Relaxed structures: Hf3Sn2S3Se7

In Hf3Sn2S3Se7, every Hf atom was replaced by Ti, Ge, Zr or Mo. Each began in the structure of Hf3Sn2S3Se7, and the atoms and the lattice relaxed within its symmetry.

Hf3Sn2S3Se7 (P3m1), relaxed in rev-vdW-DF2 (VASP):
{"group": "P3m1", "cell": {"a": 3.745, "c": 30.487}, "sites": [["Hf", "1a", 0, 0, 0.2001], ["Hf", "1a", 0, 0, 0.404], ["Hf", "1a", 0, 0, 0.5992], ["S", "1b", "1/3", "2/3", 0.4488], ["S", "1b", "1/3", "2/3", 0.644], ["S", "1c", "2/3", "1/3", 0.1552], ["Se", "1b", "1/3", "2/3", 0.0562], ["Se", "1b", "1/3", "2/3", 0.2526], ["Se", "1b", "1/3", "2/3", 0.8505], ["Se", "1c", "2/3", "1/3", 0.3514], ["Se", "1c", "2/3", "1/3", 0.5467], ["Se", "1c", "2/3", "1/3", 0.7431], ["Se", "1c", "2/3", "1/3", 0.9488], ["Sn", "1a", 0, 0, 0.0026], ["Sn", "1a", 0, 0, 0.7967]]}

Ti3Sn2S3Se7 (P3m1), relaxed in rev-vdW-DF2 (VASP):
{"group": "P3m1", "cell": {"a": 3.639, "c": 29.831}, "sites": [["S", "1b", "1/3", "2/3", 0.4465], ["S", "1b", "1/3", "2/3", 0.6372], ["S", "1c", "2/3", "1/3", 0.1622], ["Se", "1b", "1/3", "2/3", 0.0633], ["Se", "1b", "1/3", "2/3", 0.2565], ["Se", "1b", "1/3", "2/3", 0.8483], ["Se", "1c", "2/3", "1/3", 0.3524], ["Se", "1c", "2/3", "1/3", 0.543], ["Se", "1c", "2/3", "1/3", 0.7362], ["Se", "1c", "2/3", "1/3", 0.9512], ["Sn", "1a", 0, 0, 0.0073], ["Sn", "1a", 0, 0, 0.7922], ["Ti", "1a", 0, 0, 0.2045], ["Ti", "1a", 0, 0, 0.4044], ["Ti", "1a", 0, 0, 0.595]]}

Ge3Sn2S3Se7 (P3m1), relaxed in rev-vdW-DF2 (VASP):
{"group": "P3m1", "cell": {"a": 3.671, "c": 29.871}, "sites": [["Ge", "1a", 0, 0, 0.2049], ["Ge", "1a", 0, 0, 0.4052], ["Ge", "1a", 0, 0, 0.5932], ["S", "1b", "1/3", "2/3", 0.4507], ["S", "1b", "1/3", "2/3", 0.6388], ["S", "1c", "2/3", "1/3", 0.1594], ["Se", "1b", "1/3", "2/3", 0.0619], ["Se", "1b", "1/3", "2/3", 0.2549], ["Se", "1b", "1/3", "2/3", 0.8478], ["Se", "1c", "2/3", "1/3", 0.3552], ["Se", "1c", "2/3", "1/3", 0.5434], ["Se", "1c", "2/3", "1/3", 0.7362], ["Se", "1c", "2/3", "1/3", 0.9503], ["Sn", "1a", 0, 0, 0.0063], ["Sn", "1a", 0, 0, 0.7918]]}

Zr3Sn2S3Se7 (P3m1), relaxed in rev-vdW-DF2 (VASP):
{"group": "P3m1", "cell": {"a": 3.768, "c": 30.346}, "sites": [["S", "1b", "1/3", "2/3", 0.4492], ["S", "1b", "1/3", "2/3", 0.6449], ["S", "1c", "2/3", "1/3", 0.1544], ["Se", "1b", "1/3", "2/3", 0.0562], ["Se", "1b", "1/3", "2/3", 0.2532], ["Se", "1b", "1/3", "2/3", 0.8506], ["Se", "1c", "2/3", "1/3", 0.3505], ["Se", "1c", "2/3", "1/3", 0.5461], ["Se", "1c", "2/3", "1/3", 0.7432], ["Se", "1c", "2/3", "1/3", 0.9488], ["Sn", "1a", 0, 0, 0.0026], ["Sn", "1a", 0, 0, 0.7969], ["Zr", "1a", 0, 0, 0.1998], ["Zr", "1a", 0, 0, 0.4039], ["Zr", "1a", 0, 0, 0.5995]]}

Mo3Sn2S3Se7 (P3m1), unstable to distortion according to a learned potential, relaxed in rev-vdW-DF2 (VASP):
{"group": "P3m1", "cell": {"a": 3.54, "c": 29.998}, "sites": [["Mo", "1a", 0, 0, 0.2041], ["Mo", "1a", 0, 0, 0.4051], ["Mo", "1a", 0, 0, 0.5948], ["S", "1b", "1/3", "2/3", 0.4507], ["S", "1b", "1/3", "2/3", 0.6402], ["S", "1c", "2/3", "1/3", 0.1587], ["Se", "1b", "1/3", "2/3", 0.0649], ["Se", "1b", "1/3", "2/3", 0.2579], ["Se", "1b", "1/3", "2/3", 0.8476], ["Se", "1c", "2/3", "1/3", 0.3513], ["Se", "1c", "2/3", "1/3", 0.541], ["Se", "1c", "2/3", "1/3", 0.7338], ["Se", "1c", "2/3", "1/3", 0.9511], ["Sn", "1a", 0, 0, 0.0081], ["Sn", "1a", 0, 0, 0.7907]]}

Ti3Sn2S3Se7 (P3m1), held on the lattice of Hf3Sn2S3Se7, relaxed in r2SCAN+rVV10 (VASP):
{"group": "P3m1", "cell": {"a": 3.741, "c": 30.746}, "sites": [["S", "1b", "1/3", "2/3", 0.4442], ["S", "1b", "1/3", "2/3", 0.6346], ["S", "1c", "2/3", "1/3", 0.1646], ["Se", "1b", "1/3", "2/3", 0.0593], ["Se", "1b", "1/3", "2/3", 0.2528], ["Se", "1b", "1/3", "2/3", 0.8446], ["Se", "1c", "2/3", "1/3", 0.356], ["Se", "1c", "2/3", "1/3", 0.5464], ["Se", "1c", "2/3", "1/3", 0.7398], ["Se", "1c", "2/3", "1/3", 0.9546], ["Sn", "1a", 0, 0, 0.007], ["Sn", "1a", 0, 0, 0.7922], ["Ti", "1a", 0, 0, 0.2041], ["Ti", "1a", 0, 0, 0.4047], ["Ti", "1a", 0, 0, 0.5951]]}

Ti3Sn2S3Se7 (P3m1), held on the lattice of Hf3Sn2S3Se7, relaxed in rev-vdW-DF2 (VASP):
{"group": "P3m1", "cell": {"a": 3.745, "c": 30.486}, "sites": [["S", "1b", "1/3", "2/3", 0.4436], ["S", "1b", "1/3", "2/3", 0.6334], ["S", "1c", "2/3", "1/3", 0.1661], ["Se", "1b", "1/3", "2/3", 0.0622], ["Se", "1b", "1/3", "2/3", 0.2555], ["Se", "1b", "1/3", "2/3", 0.8455], ["Se", "1c", "2/3", "1/3", 0.3541], ["Se", "1c", "2/3", "1/3", 0.5439], ["Se", "1c", "2/3", "1/3", 0.7378], ["Se", "1c", "2/3", "1/3", 0.9545], ["Sn", "1a", 0, 0, 0.0084], ["Sn", "1a", 0, 0, 0.7916], ["Ti", "1a", 0, 0, 0.2056], ["Ti", "1a", 0, 0, 0.4041], ["Ti", "1a", 0, 0, 0.5939]]}
